Relaxed structures: Ru2Rh2Co

In Ru2Rh2Co, every Rh atom was replaced by Ni, Cu or Ir. Each began in the structure of Ru2Rh2Co, and the atoms and the lattice relaxed within its symmetry.

Ru2Rh2Co (Immm), spin-polarized, relaxed in r2SCAN:
{"group": "Immm", "cell": {"a": 2.662, "b": 3.712, "c": 13.272}, "sites": [["Co", "2a", 0, 0, 0], ["Rh", "4i", 0, 0, 0.1951], ["Ru", "4i", 0, 0, 0.4057]]}

Ru2Rh2Co (Immm), spin-polarized, relaxed in HSE06 (doubtful):
{"group": "Immm", "cell": {"a": 2.693, "b": 3.701, "c": 13.375}, "sites": [["Co", "2a", 0, 0, 0], ["Rh", "4i", 0, 0, 0.1973], ["Ru", "4i", 0, 0, 0.4031]]}

Ru2Ni2Co (Immm), spin-polarized, relaxed in PBEsol:
{"group": "Immm", "cell": {"a": 2.557, "b": 3.576, "c": 12.648}, "sites": [["Co", "2a", 0, 0, 0], ["Ni", "4i", 0, 0, 0.1999], ["Ru", "4i", 0, 0, 0.4005]]}

Ru2Cu2Co (Immm), spin-polarized, relaxed in PBEsol:
{"group": "Immm", "cell": {"a": 2.563, "b": 3.625, "c": 12.968}, "sites": [["Co", "2a", 0, 0, 0], ["Cu", "4i", 0, 0, 0.2005], ["Ru", "4i", 0, 0, 0.4052]]}

Ru2Cu2Co (Immm), spin-polarized, relaxed in HSE06 (doubtful):
{"group": "Immm", "cell": {"a": 2.826, "b": 3.443, "c": 13.475}, "sites": [["Co", "2a", 0, 0, 0], ["Cu", "4i", 0, 0, 0.2042], ["Ru", "4i", 0, 0, 0.4018]]}

Ru2Ir2Co (Immm), spin-polarized, relaxed in HSE06 (doubtful):
{"group": "Immm", "cell": {"a": 2.702, "b": 3.728, "c": 13.361}, "sites": [["Co", "2a", 0, 0, 0], ["Ir", "4i", 0, 0, 0.1974], ["Ru", "4i", 0, 0, 0.4034]]}

Ru2Cu2Co (Immm), held on the lattice of Ru2Rh2Co, spin-polarized, relaxed in r2SCAN:
{"group": "Immm", "cell": {"a": 2.663, "b": 3.713, "c": 13.271}, "sites": [["Co", "2a", 0, 0, 0], ["Cu", "4i", 0, 0, 0.2026], ["Ru", "4i", 0, 0, 0.4025]]}

Ru2Cu2Co (Immm), held on the lattice of Ru2Rh2Co, spin-polarized, relaxed in PBEsol:
{"group": "Immm", "cell": {"a": 2.64, "b": 3.695, "c": 13.137}, "sites": [["Co", "2a", 0, 0, 0], ["Cu", "4i", 0, 0, 0.1992], ["Ru", "4i", 0, 0, 0.4065]]}

Ru2Cu2Co (Immm), held on the lattice of Ru2Rh2Co, spin-polarized, relaxed in HSE06:
{"group": "Immm", "cell": {"a": 2.693, "b": 3.701, "c": 13.378}, "sites": [["Co", "2a", 0, 0, 0], ["Cu", "4i", 0, 0, 0.2037], ["Ru", "4i", 0, 0, 0.4025]]}
